Relaxed structures: InSe

In InSe, one Se atom in 16 was replaced by Cd, Sn or Au. All runs used one cell of 32 atoms, in which the atoms and the lattice relaxed.

InSe (P63/mmc), relaxed in vdW-DF2 (VASP):
{"group": "P6_3/mmc", "cell": {"a": 4.254, "c": 17.442}, "sites": [["In", "4f", "1/3", "2/3", 0.1665], ["Se", "4f", "1/3", "2/3", 0.594]]}

Cd substituting for Se in InSe (P63/mmc), 1 in 16, relaxed in r2SCAN+D3(BJ) (VASP):
{"group": "P3m1", "cell": {"a": 8.069, "c": 16.775}, "sites": [["Cd", "1a", 0, 0, 0.5551], ["In", "1a", 0, 0, 0.1635], ["In", "1a", 0, 0, 0.3284], ["In", "1c", "2/3", "1/3", 0.6654], ["In", "1c", "2/3", "1/3", 0.8312], ["In", "3d", 0.0023, 0.5011, 0.1724], ["In", "3d", 0.162, 0.324, 0.6634], ["In", "3d", 0.1672, 0.3344, 0.8308], ["In", "3d", 0.5002, 0.0003, 0.3395], ["Se", "1a", 0, 0, 0.9062], ["Se", "1c", "2/3", "1/3", 0.0997], ["Se", "1c", "2/3", "1/3", 0.4131], ["Se", "3d", 0.0012, 0.5006, 0.5916], ["Se", "3d", 0.1612, 0.3224, 0.413], ["Se", "3d", 0.169, 0.3381, 0.0949], ["Se", "3d", 0.5007, 0.0014, 0.9068]]}

Cd substituting for Se in InSe (P63/mmc), 1 in 16, relaxed in rev-vdW-DF2 (VASP):
{"group": "P3m1", "cell": {"a": 8.137, "c": 16.799}, "sites": [["Cd", "1a", 0, 0, 0.5535], ["In", "1a", 0, 0, 0.1615], ["In", "1a", 0, 0, 0.3274], ["In", "1c", "2/3", "1/3", 0.6649], ["In", "1c", "2/3", "1/3", 0.8317], ["In", "3d", 0.0023, 0.5012, 0.1714], ["In", "3d", 0.1619, 0.3238, 0.6639], ["In", "3d", 0.1671, 0.3341, 0.8327], ["In", "3d", 0.5005, 0.001, 0.3394], ["Se", "1a", 0, 0, 0.9094], ["Se", "1c", "2/3", "1/3", 0.0973], ["Se", "1c", "2/3", "1/3", 0.4148], ["Se", "3d", 0.0021, 0.5011, 0.5903], ["Se", "3d", 0.1612, 0.3224, 0.4138], ["Se", "3d", 0.1695, 0.339, 0.0923], ["Se", "3d", 0.5011, 0.0023, 0.9094]]}

Cd substituting for Se in InSe (P63/mmc), 1 in 16, relaxed in vdW-DF2 (VASP):
{"group": "P3m1", "cell": {"a": 8.556, "c": 17.417}, "sites": [["Cd", "1a", 0, 0, 0.5592], ["In", "1a", 0, 0, 0.1611], ["In", "1a", 0, 0, 0.3272], ["In", "1c", "2/3", "1/3", 0.6671], ["In", "1c", "2/3", "1/3", 0.8344], ["In", "3d", 0.001, 0.5005, 0.1688], ["In", "3d", 0.1654, 0.3307, 0.6653], ["In", "3d", 0.1661, 0.3322, 0.8357], ["In", "3d", 0.5006, 0.0012, 0.3369], ["Se", "1a", 0, 0, 0.9096], ["Se", "1c", "2/3", "1/3", 0.098], ["Se", "1c", "2/3", "1/3", 0.4088], ["Se", "3d", 0.0002, 0.5001, 0.5948], ["Se", "3d", 0.1628, 0.3257, 0.4074], ["Se", "3d", 0.1688, 0.3375, 0.0948], ["Se", "3d", 0.5012, 0.0023, 0.9077]]}

Sn substituting for Se in InSe (P63/mmc), 1 in 16, relaxed in r2SCAN+D3(BJ) (VASP):
{"group": "P3m1", "cell": {"a": 8.01, "c": 17.363}, "sites": [["In", "1a", 0, 0, 0.1654], ["In", "1a", 0, 0, 0.3257], ["In", "1c", "2/3", "1/3", 0.6738], ["In", "1c", "2/3", "1/3", 0.835], ["In", "3d", 0.1577, 0.3154, 0.6763], ["In", "3d", 0.1673, 0.3346, 0.8371], ["In", "3d", 0.5003, 0.0007, 0.1659], ["In", "3d", 0.501, 0.002, 0.3264], ["Se", "1a", 0, 0, 0.9106], ["Se", "1c", "2/3", "1/3", 0.0925], ["Se", "1c", "2/3", "1/3", 0.4015], ["Se", "3d", 0.0033, 0.5016, 0.6028], ["Se", "3d", 0.1669, 0.3339, 0.0929], ["Se", "3d", 0.167, 0.334, 0.3995], ["Se", "3d", 0.5011, 0.0023, 0.9106], ["Sn", "1a", 0, 0, 0.5607]]}

Sn substituting for Se in InSe (P63/mmc), 1 in 16, relaxed in rev-vdW-DF2 (VASP):
{"group": "P3m1", "cell": {"a": 8.064, "c": 17.305}, "sites": [["In", "1a", 0, 0, 0.1647], ["In", "1a", 0, 0, 0.3264], ["In", "1c", "2/3", "1/3", 0.6719], ["In", "1c", "2/3", "1/3", 0.8348], ["In", "3d", 0.156, 0.312, 0.6745], ["In", "3d", 0.1672, 0.3344, 0.8371], ["In", "3d", 0.5004, 0.0008, 0.1662], ["In", "3d", 0.5012, 0.0025, 0.3283], ["Se", "1a", 0, 0, 0.9127], ["Se", "1c", "2/3", "1/3", 0.091], ["Se", "1c", "2/3", "1/3", 0.4055], ["Se", "3d", 0.0038, 0.5019, 0.5997], ["Se", "3d", 0.1666, 0.3332, 0.4032], ["Se", "3d", 0.1673, 0.3346, 0.0911], ["Se", "3d", 0.5012, 0.0024, 0.9124], ["Sn", "1a", 0, 0, 0.5552]]}

Sn substituting for Se in InSe (P63/mmc), 1 in 16, relaxed in vdW-DF2 (VASP):
{"group": "P3m1", "cell": {"a": 8.499, "c": 17.78}, "sites": [["In", "1a", 0, 0, 0.1613], ["In", "1a", 0, 0, 0.3245], ["In", "1c", "2/3", "1/3", 0.6714], ["In", "1c", "2/3", "1/3", 0.8362], ["In", "3d", 0.1594, 0.3188, 0.6734], ["In", "3d", 0.1674, 0.3347, 0.8387], ["In", "3d", 0.5002, 0.0004, 0.1659], ["In", "3d", 0.5011, 0.0022, 0.3302], ["Se", "1a", 0, 0, 0.91], ["Se", "1c", "2/3", "1/3", 0.0948], ["Se", "1c", "2/3", "1/3", 0.4033], ["Se", "3d", 0.0018, 0.5009, 0.6015], ["Se", "3d", 0.1654, 0.3307, 0.4002], ["Se", "3d", 0.168, 0.3361, 0.0936], ["Se", "3d", 0.5014, 0.0028, 0.9102], ["Sn", "1a", 0, 0, 0.5572]]}

Au substituting for Se in InSe (P63/mmc), 1 in 16, spin-polarized, relaxed in r2SCAN+D3(BJ) (VASP):
{"group": "P3m1", "cell": {"a": 8.051, "c": 16.731}, "sites": [["Au", "1a", 0, 0, 0.5716], ["In", "1a", 0, 0, 0.167], ["In", "1a", 0, 0, 0.3327], ["In", "1c", "2/3", "1/3", 0.6644], ["In", "1c", "2/3", "1/3", 0.8301], ["In", "3d", 0.0014, 0.5007, 0.3387], ["In", "3d", 0.0014, 0.5007, 0.1718], ["In", "3d", 0.1611, 0.3223, 0.6619], ["In", "3d", 0.1655, 0.331, 0.8295], ["Se", "1a", 0, 0, 0.9072], ["Se", "1c", "2/3", "1/3", 0.0973], ["Se", "1c", "2/3", "1/3", 0.4119], ["Se", "3d", 0.0002, 0.5001, 0.905], ["Se", "3d", 0.0008, 0.5004, 0.5905], ["Se", "3d", 0.1632, 0.3264, 0.4138], ["Se", "3d", 0.168, 0.336, 0.0948]]}

Au substituting for Se in InSe (P63/mmc), 1 in 16, spin-polarized, relaxed in rev-vdW-DF2 (VASP):
{"group": "P3m1", "cell": {"a": 8.125, "c": 16.673}, "sites": [["Au", "1a", 0, 0, 0.5662], ["In", "1a", 0, 0, 0.1647], ["In", "1a", 0, 0, 0.332], ["In", "1c", "2/3", "1/3", 0.6626], ["In", "1c", "2/3", "1/3", 0.8299], ["In", "3d", 0.0016, 0.5008, 0.3406], ["In", "3d", 0.0023, 0.5012, 0.1715], ["In", "3d", 0.1602, 0.3204, 0.6611], ["In", "3d", 0.1644, 0.3289, 0.8308], ["Se", "1a", 0, 0, 0.9113], ["Se", "1c", "2/3", "1/3", 0.096], ["Se", "1c", "2/3", "1/3", 0.4148], ["Se", "3d", 0.0001, 0.5, 0.9066], ["Se", "3d", 0.0018, 0.5009, 0.588], ["Se", "3d", 0.1619, 0.3238, 0.4168], ["Se", "3d", 0.1686, 0.3372, 0.0923]]}

Au substituting for Se in InSe (P63/mmc), 1 in 16, spin-polarized, relaxed in vdW-DF2 (VASP):
{"group": "P3m1", "cell": {"a": 8.534, "c": 17.331}, "sites": [["Au", "1a", 0, 0, 0.5811], ["In", "1a", 0, 0, 0.1654], ["In", "1a", 0, 0, 0.3327], ["In", "1c", "2/3", "1/3", 0.6636], ["In", "1c", "2/3", "1/3", 0.8311], ["In", "3d", 0.0004, 0.5002, 0.337], ["In", "3d", 0.0009, 0.5005, 0.1684], ["In", "3d", 0.1651, 0.3302, 0.8339], ["In", "3d", 0.1656, 0.3312, 0.6638], ["Se", "1a", 0, 0, 0.9092], ["Se", "1c", "2/3", "1/3", 0.0961], ["Se", "1c", "2/3", "1/3", 0.4085], ["Se", "3d", 0.0005, 0.5003, 0.5918], ["Se", "3d", 0.1645, 0.329, 0.4095], ["Se", "3d", 0.1675, 0.335, 0.0946], ["Se", "3d", 0.5006, 0.0013, 0.905]]}
